Relaxed structures: Ga6AlAs7

One point defect at a time was put into Ga6AlAs7: Al-on-Ga antisite (site 2 of 3); Ga-on-As antisite (site 1 of 4); F interstitial. The perfect cell has 56 atoms. Its lattice was held, and the atoms relaxed.

Ga6AlAs7 (C2), relaxed in r2SCAN:
{"group": "C2", "cell": {"a": 12.676, "b": 5.669, "c": 8.963, "beta": 98.13}, "sites": [["Al", "2a", 0, 0.1429, 0], ["As", "2b", 0, 0.3924, 0.5], ["As", "4c", 0.0714, 0.8928, 0.2143], ["As", "4c", 0.1428, 0.3931, 0.9285], ["As", "4c", 0.2143, 0.8929, 0.6429], ["Ga", "4c", 0.0714, 0.6428, 0.7139], ["Ga", "4c", 0.143, 0.1425, 0.4287], ["Ga", "4c", 0.2144, 0.6432, 0.143]]}

Ga6AlAs7 (C2), relaxed in PBEsol:
{"group": "C2", "cell": {"a": 12.66, "b": 5.661, "c": 8.951, "beta": 98.13}, "sites": [["Al", "2a", 0, 0.1429, 0], ["As", "2b", 0, 0.3922, 0.5], ["As", "4c", 0.0715, 0.8925, 0.2145], ["As", "4c", 0.1429, 0.3935, 0.9284], ["As", "4c", 0.2143, 0.8929, 0.6429], ["Ga", "4c", 0.0714, 0.6428, 0.7138], ["Ga", "4c", 0.143, 0.1426, 0.4287], ["Ga", "4c", 0.2144, 0.6431, 0.143]]}

A neutral Al-on-Ga antisite (site 2 of 3) in Ga6AlAs7 (C2), 56-atom cell, relaxed in r2SCAN:
56
Lattice="-1.2677 5.6687 8.8727 -1.2677 -5.6687 8.8727 12.6759 0 -0.0002" pbc="T T T"
Ga 8.876 0.812 1.269
As 0.632 -0.607 1.901
Ga 5.071 0.809 2.537
As 9.507 -0.608 3.169
Ga 7.606 -2.026 3.803
Ga 1.268 0.806 3.803
As 5.704 -0.61 4.436
As -0.633 2.224 4.436
Ga 3.8 -2.028 5.068
Ga 10.14 0.808 5.069
As 8.239 -3.441 5.704
As 1.901 -0.607 5.705
As 8.24 2.227 5.704
Ga 0 -2.026 6.333
Ga 6.34 0.81 6.334
Ga -0.002 3.645 6.335
As 4.437 -3.441 6.972
As 10.776 -0.607 6.972
As 4.437 2.227 6.971
Ga 2.534 -4.857 7.604
Ga 8.872 -2.022 7.604
Al 2.534 0.813 7.605
Ga 8.872 3.646 7.604
As 0.633 -3.44 8.238
As 6.97 -0.606 8.239
As 0.633 2.229 8.238
As 6.972 5.064 8.239
Al -1.268 -4.858 8.872
Al 5.07 -2.025 8.875
Al -1.268 0.813 8.873
Al 5.072 3.645 8.87
As 9.508 -3.44 9.507
As 3.17 -0.606 9.507
As 9.506 2.228 9.507
As 3.17 5.062 9.506
Ga 1.269 -2.025 10.143
Ga 7.606 0.811 10.141
Ga 1.267 3.647 10.142
As 5.705 -3.443 10.774
As -0.634 -0.607 10.774
As 5.703 2.227 10.773
Ga 10.141 -2.024 11.411
Ga 3.804 0.809 11.412
Ga 10.14 3.643 11.411
As 1.901 -3.443 12.042
As 8.239 -0.608 12.041
As 1.902 2.226 12.04
Ga 6.339 -2.027 12.676
Ga 0.001 0.808 12.676
As 4.437 -0.609 13.31
As -1.903 2.223 13.309
Ga 2.535 -2.025 13.941
Ga 8.87 0.808 13.941
As 0.633 -0.608 14.577
Ga 5.07 0.81 15.208
As 9.506 -0.607 15.843

A neutral Al-on-Ga antisite (site 2 of 3) in Ga6AlAs7 (C2), 56-atom cell, relaxed in PBEsol:
56
Lattice="-1.2662 5.6615 8.8613 -1.2662 -5.6615 8.8613 12.6603 0 -0.0003" pbc="T T T"
Ga 8.866 0.81 1.268
As 0.632 -0.607 1.901
Ga 5.064 0.808 2.535
As 9.496 -0.607 3.165
Ga 7.597 -2.023 3.798
Ga 1.267 0.806 3.798
As 5.696 -0.61 4.43
As -0.633 2.22 4.43
Ga 3.795 -2.025 5.061
Ga 10.127 0.807 5.062
As 8.228 -3.436 5.697
As 1.898 -0.608 5.696
As 8.23 2.224 5.696
Ga -0.001 -2.024 6.323
Ga 6.333 0.809 6.324
Ga -0.003 3.641 6.325
As 4.431 -3.439 6.961
As 10.762 -0.608 6.96
As 4.434 2.224 6.958
Ga 2.531 -4.851 7.594
Ga 8.861 -2.019 7.594
Al 2.531 0.812 7.596
Ga 8.86 3.641 7.594
As 0.634 -3.434 8.226
As 6.963 -0.604 8.227
As 0.632 2.23 8.227
As 6.965 5.06 8.228
Al -1.266 -4.852 8.86
Al 5.063 -2.023 8.864
Al -1.267 0.811 8.862
Al 5.066 3.641 8.859
As 9.495 -3.433 9.495
As 3.164 -0.605 9.498
As 9.493 2.227 9.496
As 3.164 5.058 9.495
Ga 1.267 -2.023 10.13
Ga 7.597 0.81 10.128
Ga 1.266 3.643 10.13
As 5.698 -3.441 10.762
As -0.633 -0.608 10.762
As 5.697 2.223 10.761
Ga 10.128 -2.022 11.397
Ga 3.799 0.808 11.399
Ga 10.128 3.639 11.397
As 1.899 -3.439 12.026
As 8.229 -0.607 12.025
As 1.899 2.223 12.025
Ga 6.331 -2.024 12.66
Ga 0.001 0.807 12.66
As 4.432 -0.609 13.293
As 10.759 2.219 13.291
Ga 2.531 -2.021 13.922
Ga 8.858 0.807 13.923
As 0.632 -0.607 14.558
Ga 5.064 0.809 15.188
As 9.493 -0.607 15.82

A neutral Ga-on-As antisite (site 1 of 4) in Ga6AlAs7 (C2), 56-atom cell, relaxed in r2SCAN:
56
Lattice="-1.2677 5.6687 8.8727 -1.2677 -5.6687 8.8727 12.6759 0 -0.0002" pbc="T T T"
As 0.632 -0.609 1.905
Ga 5.056 0.843 2.488
As 9.535 -0.635 3.162
Ga 7.611 -2.018 3.801
Ga 1.237 0.81 3.814
As 5.696 -0.606 4.422
As 12.012 2.224 4.439
Ga 3.805 -2.021 5.075
Ga 10.119 0.794 5.068
As 8.243 -3.44 5.701
As 1.903 -0.602 5.708
As 8.215 2.233 5.666
Ga 0.008 -2.025 6.345
Ga 6.327 0.811 6.313
Ga -0.007 3.645 6.325
As 4.46 -3.443 7.002
As 10.769 -0.617 6.968
As 4.434 2.227 6.976
Ga 8.873 -2.039 7.617
Ga 2.515 0.832 7.601
Ga 8.872 3.646 7.593
As 0.66 -3.442 8.238
As 6.972 -0.606 8.24
As 0.603 2.226 8.23
As 6.987 5.057 8.249
Al -1.238 -4.86 8.867
Al 5.039 -1.972 8.9
Al 11.396 0.795 8.87
Al 5.07 3.65 8.877
As 9.543 -3.457 9.498
As 3.136 -0.574 9.516
As 9.511 2.231 9.499
As 3.143 5.034 9.51
Ga 7.61 0.822 10.136
Ga 1.247 3.628 10.135
Ga 7.616 -4.828 10.18
Ga 1.265 -2.03 10.155
Ga 5.709 -3.504 10.781
As -0.635 -0.608 10.775
As 5.703 2.229 10.776
Ga 10.141 -2.028 11.401
Ga 3.801 0.821 11.426
Ga 10.16 3.624 11.418
As 8.266 -0.578 12.041
As 1.896 2.232 12.048
As 1.868 -3.459 12.053
Ga 6.351 -1.989 12.607
Ga 0.013 0.792 12.68
As 4.441 -0.608 13.313
As -1.872 2.221 13.318
Ga 2.539 -2.038 13.932
Ga 8.891 0.827 13.949
As 0.641 -0.617 14.579
Ga 5.089 0.806 15.232
As 9.506 -0.604 15.841
Ga 1.283 0.797 16.48

A neutral Ga-on-As antisite (site 1 of 4) in Ga6AlAs7 (C2), 56-atom cell, relaxed in PBEsol:
56
Lattice="-1.2662 5.6615 8.8613 -1.2662 -5.6615 8.8613 12.6603 0 -0.0003" pbc="T T T"
As 0.632 -0.609 1.905
Ga 5.048 0.846 2.485
As 9.523 -0.633 3.155
Ga 7.601 -2.013 3.795
Ga 1.232 0.81 3.811
As 5.688 -0.603 4.412
As 11.992 2.221 4.433
Ga 3.801 -2.018 5.07
Ga 10.1 0.794 5.061
As 8.233 -3.435 5.692
As 1.902 -0.6 5.702
As 8.201 2.233 5.658
Ga 0.009 -2.021 6.337
Ga 6.318 0.808 6.304
Ga -0.008 3.641 6.314
As 4.458 -3.437 6.991
As 10.753 -0.619 6.955
As 4.428 2.222 6.967
Ga 8.86 -2.037 7.606
Ga 2.51 0.831 7.592
Ga 8.86 3.639 7.581
As 0.665 -3.435 8.226
As 6.962 -0.606 8.228
As 0.6 2.226 8.217
As 6.982 5.054 8.239
Al -1.232 -4.853 8.854
Al 5.034 -1.976 8.898
Al 11.38 0.793 8.858
Al 5.065 3.647 8.867
As 9.53 -3.452 9.485
As 3.131 -0.57 9.505
As 9.496 2.231 9.488
As 3.136 5.03 9.501
Ga 1.264 -2.027 10.144
Ga 7.6 0.819 10.121
Ga 1.244 3.622 10.121
Ga 7.608 -4.82 10.164
Ga 5.704 -3.501 10.77
As -0.634 -0.61 10.763
As 5.697 2.224 10.765
Ga 10.127 -2.025 11.386
Ga 3.796 0.819 11.414
Ga 10.149 3.617 11.405
As 1.865 -3.456 12.04
As 8.255 -0.577 12.026
As 1.895 2.231 12.033
Ga 6.343 -1.99 12.586
Ga 0.016 0.791 12.663
As 4.437 -0.61 13.297
As -1.866 2.217 13.302
Ga 2.537 -2.035 13.915
Ga 8.881 0.828 13.929
As 0.641 -0.617 14.562
Ga 5.083 0.805 15.211
As 9.492 -0.604 15.818
Ga 1.286 0.796 16.457

A neutral F interstitial in Ga6AlAs7 (C2), 56-atom cell, relaxed in r2SCAN:
57
Lattice="-1.2677 5.6687 8.8727 -1.2677 -5.6687 8.8727 12.6759 0 -0.0002" pbc="T T T"
Ga 8.868 0.805 1.288
As 0.632 -0.594 1.887
Ga 5.09 0.796 2.542
As 9.513 -0.597 3.201
Ga 7.618 -2.024 3.81
Ga 1.269 0.807 3.79
As 5.713 -0.617 4.442
As 12.027 2.195 4.437
Ga 3.803 -2.038 5.047
Ga 10.159 0.773 5.149
As 8.249 -3.424 5.72
As 1.897 -0.63 5.679
As 8.248 2.229 5.684
Ga 6.36 0.811 6.327
Ga 0.022 3.657 6.281
Ga -0.047 -1.984 6.371
As 4.423 -3.433 6.964
As 4.469 2.223 6.963
As 10.819 -0.504 7.133
Ga 8.914 -1.978 7.612
Ga 2.571 0.794 7.556
Ga 8.831 3.667 7.574
As 0.715 2.242 8.118
As 0.639 -3.451 8.223
As 6.961 -0.618 8.229
As 6.951 5.086 8.236
Al 11.407 -4.856 8.866
Al 5.055 -2.024 8.866
Al 5.066 3.647 8.873
Al -1.163 1.047 9.2
As 9.488 -3.456 9.491
As 3.156 -0.606 9.502
As 9.369 2.256 9.466
As 3.176 5.069 9.512
Ga 1.286 -2.076 10.144
Ga 7.552 0.806 10.135
Ga 1.254 3.621 10.1
F -0.705 2.081 10.577
As 5.703 -3.432 10.77
As -0.628 -0.747 10.813
As 5.678 2.23 10.787
Ga 10.118 -2.082 11.412
Ga 3.79 0.807 11.416
Ga 10.131 3.623 11.387
As 8.248 -0.599 12.033
As 1.908 2.224 12.03
As 1.93 -3.462 12.054
Ga -0.018 0.807 12.641
Ga 6.348 -2.019 12.666
As 4.448 -0.604 13.314
As 10.756 2.241 13.338
Ga 2.542 -2.024 13.946
Ga 8.871 0.813 13.957
As 0.651 -0.589 14.56
Ga 5.064 0.836 15.212
As 9.51 -0.624 15.84
Ga 1.272 0.797 16.474

A neutral F interstitial in Ga6AlAs7 (C2), 56-atom cell, relaxed in PBEsol:
57
Lattice="-1.2662 5.6615 8.8613 -1.2662 -5.6615 8.8613 12.6603 0 -0.0003" pbc="T T T"
Ga 8.857 0.802 1.289
As 0.632 -0.597 1.886
Ga 5.086 0.795 2.54
As 9.504 -0.596 3.2
Ga 7.61 -2.022 3.805
Ga 1.268 0.807 3.784
As 5.706 -0.618 4.437
As 12.01 2.189 4.431
Ga 3.798 -2.035 5.038
Ga 10.147 0.768 5.147
As 8.24 -3.418 5.714
As 1.892 -0.631 5.669
As 8.24 2.226 5.674
Ga 6.354 0.811 6.318
Ga 0.022 3.654 6.269
Ga -0.051 -1.979 6.362
As 4.414 -3.43 6.952
As 4.464 2.218 6.951
As 10.81 -0.496 7.136
Ga 2.569 0.79 7.544
Ga 8.906 -1.974 7.601
Ga 8.819 3.664 7.561
As 0.713 2.237 8.104
As 0.641 -3.444 8.208
As 6.955 -0.617 8.217
As 6.944 5.082 8.226
Al 11.394 -4.849 8.855
Al 5.047 -2.021 8.854
Al 5.06 3.642 8.862
Al -1.164 1.041 9.182
As 9.472 -3.45 9.477
As 3.149 -0.602 9.491
As 9.357 2.253 9.453
As 3.17 5.063 9.501
Ga 1.286 -2.076 10.13
Ga 7.54 0.803 10.122
Ga 1.252 3.615 10.083
F -0.702 2.084 10.571
As 5.697 -3.428 10.757
As -0.628 -0.748 10.799
As 5.671 2.226 10.776
Ga 10.102 -2.082 11.397
Ga 3.784 0.806 11.404
Ga 10.116 3.618 11.371
As 1.93 -3.458 12.04
As 8.24 -0.597 12.018
As 1.902 2.221 12.012
Ga 6.342 -2.014 12.649
Ga -0.02 0.806 12.623
As 4.444 -0.603 13.298
As 10.743 2.239 13.321
Ga 2.538 -2.021 13.929
Ga 8.861 0.813 13.94
As 0.65 -0.586 14.539
Ga 5.058 0.838 15.193
As 9.498 -0.626 15.819
Ga 1.27 0.793 16.453
